Triclinic Cu2ZnGeS3Te from first principles

Cu2ZnGeS3Te was built from Cu2ZnGeS3Te (Cm) by rearranging the S and Te atoms into a pattern of space group P1.

The geometry is from r2SCAN (VASP, 500 eV cutoff). Single-point runs followed with the hybrid HSE06 (VASP). Values from PBEsol (Quantum ESPRESSO) follow a separate relaxation.

Computing times, on virtual CPUs of a shared Intel Xeon server
Method | k-points | One run
r2SCAN (VASP) | 5×5×4 | not given
r2SCAN (GPAW) | 5×5×4 | 17 min on 8 CPUs
PBEsol (Quantum ESPRESSO) | 5×5×4 | not given
HSE06 (VASP) | 3×3×2 | not given
One run is the wall time to compute the 16-atom cell from scratch, at fixed geometry with those k-points, plus any analysis of its bands, orbitals and charges, which differs between methods.

Spin-orbit coupling is left out of the properties listed below, though the crystal holds Te. The formation energy's elemental references include the S8 molecule. A review of the runs doubts the band gap from PBEsol (Quantum ESPRESSO), as the k-points may have missed a band edge, or a crossing of bands.

Property | r2SCAN | HSE06 | PBEsol
Band gap (eV) | 0.23 | 0.89 | 0.07
Formation energy (eV/atom) | −0.443 | n/a | −0.357
Volume per atom (Å³) | 20.51 | n/a | 20.06

The r2SCAN gap is so narrow that the bands may be crossed or inverted.

At 0 K, the machine-learned potential PET-OMat-S finds no imaginary vibration in a supercell of 64 atoms. In r2SCAN another ordering, of space group Cm, lies 7 meV/atom lower.

The crystal is triclinic (P1). Its primitive cell in extended XYZ format, in Å:
16
Lattice="-3.8157 -0.0117 5.5055 3.9044 -0.0152 5.4835 -0.0032 7.7348 -0.0188" pbc="T T T"
S 0.107 7.624 9.498
S 0.062 3.919 3.973
S -1.841 1.926 6.791
S 1.942 5.887 6.691
S -1.874 5.746 6.758
S -0.104 7.674 3.996
Te 1.96 1.866 6.562
Te 0.093 3.872 9.626
Cu 0.01 5.799 5.379
Cu -3.55 1.682 5.371
Cu -0.192 1.947 5.15
Cu 0.008 5.997 0.082
Zn -1.905 7.696 8.168
Zn 2.13 4.001 8.027
Ge 1.932 7.614 8.154
Ge -1.946 3.849 8.069

Ge has 3 S at 2.26 to 2.31 and 1 Te at 2.56 to 2.57 Å.